Relaxed structures: HfTiO4

In HfTiO4, one O atom in 32 (next to 1 Ti) was replaced by N or P. All runs used one cell of 48 atoms, in which the atoms and the lattice relaxed.

HfTiO4 (P21/m), relaxed in PBEsol:
{"group": "P2_1/m", "cell": {"a": 5.624, "b": 3.349, "c": 7.187, "beta": 110.15}, "sites": [["Hf", "2e", 0.0367, 0.75, 0.8007], ["O", "2e", 0.1045, 0.25, 0.6676], ["O", "2e", 0.1725, 0.75, 0.108], ["O", "2e", 0.3345, 0.25, 0.41], ["O", "2e", 0.4216, 0.75, 0.8155], ["Ti", "2e", 0.4653, 0.25, 0.6908]]}

N substituting for O (next to 1 Ti) in HfTiO4 (P21/m), 1 in 32, spin-polarized, relaxed in PBEsol:
48
Lattice="3.5016 0 6.6153 -5.6054 6.711 0.2548 -5.6054 -6.711 0.2548" pbc="T T T"
O -4.853 2.517 0.932
O -4.911 -4.194 0.97
O -4.868 -0.819 0.959
O -4.868 5.853 0.959
O -2.749 -2.504 1.346
O -2.758 0.838 1.382
Hf -0.646 0.831 1.386
O -8.363 -2.516 1.637
Hf -6.252 -2.508 1.641
O -8.354 0.827 1.601
Hf -6.227 0.844 1.631
Hf -6.227 4.189 1.631
Ti -3.296 -4.194 2.203
Ti -3.263 -0.86 2.234
O -1.293 -0.851 2.319
Ti -3.27 2.517 2.263
O -1.3 2.517 2.33
Ti -8.868 -0.818 2.489
O -6.898 -0.827 2.574
O -6.914 2.517 2.576
O -4.605 -5.921 2.96
O -4.605 -2.467 2.96
O -4.6 0.877 3.001
O -4.6 4.156 3.001
N -3.106 -4.194 4.107
O -3.122 -0.852 4.141
O -3.122 5.885 4.141
O -3.106 2.517 4.164
O -0.82 -2.528 4.579
O -0.791 0.825 4.574
Ti 1.188 0.762 4.595
O -6.397 -2.503 4.828
Ti -4.417 -2.44 4.85
O -6.425 0.85 4.834
Ti -4.453 0.863 4.895
Ti -4.453 4.17 4.895
Hf -1.5 -4.194 5.523
O 0.647 -0.871 5.514
Hf -1.48 -0.844 5.504
Hf -1.452 2.517 5.467
O -4.859 -4.194 5.621
Hf -7.086 -0.834 5.758
O -4.959 -0.806 5.769
O -4.963 2.517 5.78
O -2.845 -5.908 6.194
O -2.845 -2.481 6.194
O -2.834 0.846 6.171
O -2.834 4.188 6.171

P substituting for O (next to 1 Ti) in HfTiO4 (P21/m), 1 in 32, spin-polarized, relaxed in PBEsol:
48
Lattice="3.6196 0 6.5996 -5.7413 6.8085 0.2247 -5.7413 -6.8085 0.2247" pbc="T T T"
O -5.021 -0.806 0.896
O -4.917 2.553 0.902
O -5.021 5.912 0.896
O -5.042 -4.255 1.039
Ti -3.122 -4.255 1.254
O -2.804 -2.389 1.261
O -2.796 0.889 1.394
O -8.546 0.687 1.486
Hf -0.669 0.846 1.462
O -8.538 -2.592 1.619
Hf -6.345 0.754 1.644
Hf -6.345 4.352 1.644
Hf -6.41 -2.548 1.687
Ti -3.385 -0.805 2.233
Ti -3.373 2.553 2.217
O -7.065 2.553 2.275
O -1.357 -0.832 2.379
O -1.309 2.553 2.402
Ti -9.127 -0.897 2.458
O -7.099 -0.871 2.604
O 0.919 0.372 2.776
O -4.822 -2.075 3.001
O -4.714 0.863 2.969
O -4.714 4.244 2.969
P -3.189 -4.255 3.675
O -3.146 -0.724 4.184
O -3.318 2.553 4.187
O -3.146 5.83 4.184
O -0.791 -2.605 4.608
Ti 1.283 0.594 4.576
O -4.553 -4.255 4.675
Ti -4.458 -2.296 4.8
O -6.532 0.903 4.833
Ti -4.547 0.864 4.881
O -0.664 0.96 4.886
Ti -4.547 4.243 4.881
O -6.406 -2.662 5.11
Hf -1.511 -4.255 5.541
O 0.657 -0.95 5.517
Hf -1.47 -0.84 5.463
Hf -1.719 2.553 5.505
Hf -7.211 -0.862 5.688
O -5.084 -0.753 5.741
O -5.093 2.553 6.015
O -2.894 -5.952 6.195
O -2.894 -2.559 6.195
O -2.929 0.86 6.186
O -2.929 4.247 6.186
